Relaxed structures: CsAuCl3

One point defect at a time was put into CsAuCl3: Cs vacancy; Cl interstitial; Cu interstitial. The perfect cell has 30 atoms. Its lattice was held, and the atoms relaxed.

A neutral Cs vacancy in CsAuCl3 (I4/mmm), 30-atom cell, relaxed in PBEsol (VASP):
{"group": "I-4m2", "cell": {"a": 7.322, "c": 32.483}, "sites": [["Au", "2a", 0, 0, 0], ["Au", "2b", 0, 0, 0.5], ["Au", "4e", 0, 0, 0.1667], ["Au", "4e", 0, 0, 0.332], ["Cl", "4e", 0, 0, 0.0706], ["Cl", "4e", 0, 0, 0.2618], ["Cl", "4e", 0, 0, 0.403], ["Cl", "8g", 0.2258, 0.2258, 0.5], ["Cl", "16j", 0.224, 0.2293, 0.8349], ["Cs", "2d", 0, 0.5, 0.75], ["Cs", "4f", 0, 0.5, 0.0872], ["Cs", "4f", 0, 0.5, 0.5848]]}

A neutral Cl interstitial in CsAuCl3 (I4/mmm), 30-atom cell, relaxed in PBEsol (VASP):
31
Lattice="0 7.3223 0 7.3223 0 0 -3.6612 -3.6612 -16.2417" pbc="T T T"
Cl 0.344 -0.053 -13.914
Cs 3.948 -0.008 -13.215
Cl 3.755 3.609 -13.097
Cs 0.02 3.565 -13.049
Cl 1.803 -1.717 -10.767
Au 0.134 -0.064 -10.752
Au 3.766 3.604 -10.804
Cl -1.541 -1.717 -10.719
Cl -1.541 1.593 -10.691
Cl 1.806 1.588 -10.747
Cl 3.787 3.598 -8.51
Cs 3.79 -0.066 -8.126
Cs 0.129 3.596 -8.116
Cl 0.126 -0.063 -7.732
Cl 2.121 5.254 -5.55
Cl 2.12 1.945 -5.522
Cl 5.464 1.944 -5.475
Au 3.795 3.598 -5.49
Cl 5.467 5.249 -5.495
Au 0.105 -0.058 -5.438
Cs 3.682 -0.097 -3.193
Cl 0.093 -0.052 -3.144
Cs 0.287 3.654 -3.027
Cl 4.006 3.608 -2.327
Cl 4.217 0.177 0
Au 6.504 0.462 0
Cl 1.439 0.937 0
Cl 6.24 2.783 0
Au 4.025 3.632 0
Cl 1.969 4.602 0
Cl 6.671 5.489 0

A neutral Cu interstitial in CsAuCl3 (I4/mmm), 30-atom cell, spin-polarized, relaxed in PBEsol (VASP):
31
Lattice="0 7.3223 0 7.3223 0 0 -3.6612 -3.6612 -16.2417" pbc="T T T"
Cl 0.264 -0.107 -13.951
Cs 3.73 0.066 -13.322
Cl 3.586 3.736 -13.15
Cs -0.144 3.77 -13.145
Au 3.603 3.73 -10.853
Cl 1.626 -1.578 -10.76
Au -0.036 0.072 -10.782
Cl -1.703 1.721 -10.768
Cl 1.619 1.725 -10.793
Cl -1.702 -1.578 -10.747
Cl 3.625 3.728 -8.555
Cs 3.626 0.072 -8.149
Cs -0.035 3.733 -8.135
Cl -0.036 0.067 -7.729
Cl 1.959 2.084 -5.537
Cl 5.287 2.083 -5.524
Au 3.625 3.733 -5.502
Cl 1.958 5.382 -5.516
Cl 5.28 5.386 -5.491
Au -0.058 0.069 -5.431
Cl -0.076 0.074 -3.134
Cs 3.517 0.109 -3.139
Cs 0.069 3.727 -2.962
Cl 3.925 3.554 -2.333
Au 0.094 0.271 -0.021
Cl 4.602 0.883 -0.021
Cl 1.06 2.335 -0.021
Au 3.928 3.395 -0.021
Cl 6.425 5.472 -0.021
Cl 2.184 5.848 -0.021
Cu 4.31 5.88 -0.021
